Relaxed structures: AuCuSn2

Biaxial strain was applied to AuCuSn2 in the (0001) plane. Positive strain is tensile. The atoms and the rest of the lattice relaxed, so that the only stress is the imposed one.

AuCuSn2 (R-3), -1% biaxial strain in the (0001) plane, relaxed in LDA (VASP):
{"group": "R-3", "cell": {"a": 7.191, "c": 15.839}, "sites": [["Au", "3a", 0, 0, 0], ["Au", "6c", 0, 0, 0.1721], ["Cu", "3b", 0, 0, 0.5], ["Cu", "6c", 0, 0, 0.3363], ["Sn", "18f", 0.0057, 0.6842, 0.4142]]}

AuCuSn2 (R-3), +1% biaxial strain in the (0001) plane, relaxed in LDA (VASP):
{"group": "R-3", "cell": {"a": 7.337, "c": 15.577}, "sites": [["Au", "3a", 0, 0, 0], ["Au", "6c", 0, 0, 0.1739], ["Cu", "3b", 0, 0, 0.5], ["Cu", "6c", 0, 0, 0.3387], ["Sn", "18f", 0.0045, 0.6823, 0.4145]]}

AuCuSn2 (R-3), +2% biaxial strain in the (0001) plane, relaxed in LDA (VASP):
{"group": "R-3", "cell": {"a": 7.409, "c": 15.471}, "sites": [["Au", "3a", 0, 0, 0], ["Au", "6c", 0, 0, 0.1748], ["Cu", "3b", 0, 0, 0.5], ["Cu", "6c", 0, 0, 0.3397], ["Sn", "18f", 0.0039, 0.6816, 0.4147]]}

AuCuSn2 (R-3), +2% biaxial strain in the (0001) plane, other dimensions held, relaxed in LDA (VASP):
{"group": "R-3", "cell": {"a": 7.409, "c": 15.698}, "sites": [["Au", "3a", 0, 0, 0], ["Au", "6c", 0, 0, 0.1742], ["Cu", "3b", 0, 0, 0.5], ["Cu", "6c", 0, 0, 0.339], ["Sn", "18f", 0.0041, 0.6817, 0.4147]]}
